Tetragonal La8Ag6CuAu from first principles

This crystal was derived from La4Ag3Cu (P4/mmm) by replacing 50% of the Cu by Au in an ordered pattern.

How was it computed?
Structure relaxed by r2SCAN in the program VASP. Also run on that structure: SOGGA (VASP). Relaxed separately: PBEsol (Quantum ESPRESSO) and the machine-learned potential PET-OMat-S.

Computing times, on virtual CPUs of a shared Intel Xeon server
Method | k-points | One run
r2SCAN (VASP) | 6×6×6 | not given
PBEsol (Quantum ESPRESSO) | 6×6×6 | 9.8 min on 16 CPUs
SOGGA (VASP) | 6×6×6 | not given
PET-OMat-S | n/a | under 1 s on 1 CPU
One run is the wall time to compute the 16-atom cell from scratch, at fixed geometry with those k-points, plus any analysis of its bands, orbitals and charges, which differs between methods.

SOGGA is a GGA for solids, which keeps the gradient expansion to second order. The density of states is a broadened average over interpolated bands, and can be 20% or more from the value at the Fermi level itself.

What does the calculation predict?
Property | r2SCAN | PBEsol | PET-OMat-S | SOGGA
Formation energy (eV/atom) | −0.330 | −0.273 | −0.316 | n/a
Volume per atom (Å³) | 27.20 | 25.95 | 27.60 | n/a
Bulk modulus (GPa) | n/a | n/a | 51 | n/a
Density of states within 0.4 eV of E_F (states/eV per atom) | 0.94 | 1.04 | n/a | 1.07

It has no band gap in r2SCAN.

What is known of its stability?
At 0 K, PET-OMat-S finds no imaginary vibration in a supercell of 64 atoms.

Where are the atoms?
data_La8Ag6CuAu
_symmetry_space_group_name_H-M 'I4/mmm'
_symmetry_Int_Tables_number 139
_cell_length_a 5.356
_cell_length_b 5.356
_cell_length_c 30.341
_cell_angle_alpha 90
_cell_angle_beta 90
_cell_angle_gamma 90
loop_
_atom_site_label
_atom_site_fract_x
_atom_site_fract_y
_atom_site_fract_z
Au1 0 0 0
Cu1 0 0 0.5
Ag1 0 0 0.2501
Ag2 0 0 0.1245
Ag3 0 0 0.3768
La1 0 0.5 0.059
La2 0 0.5 0.1866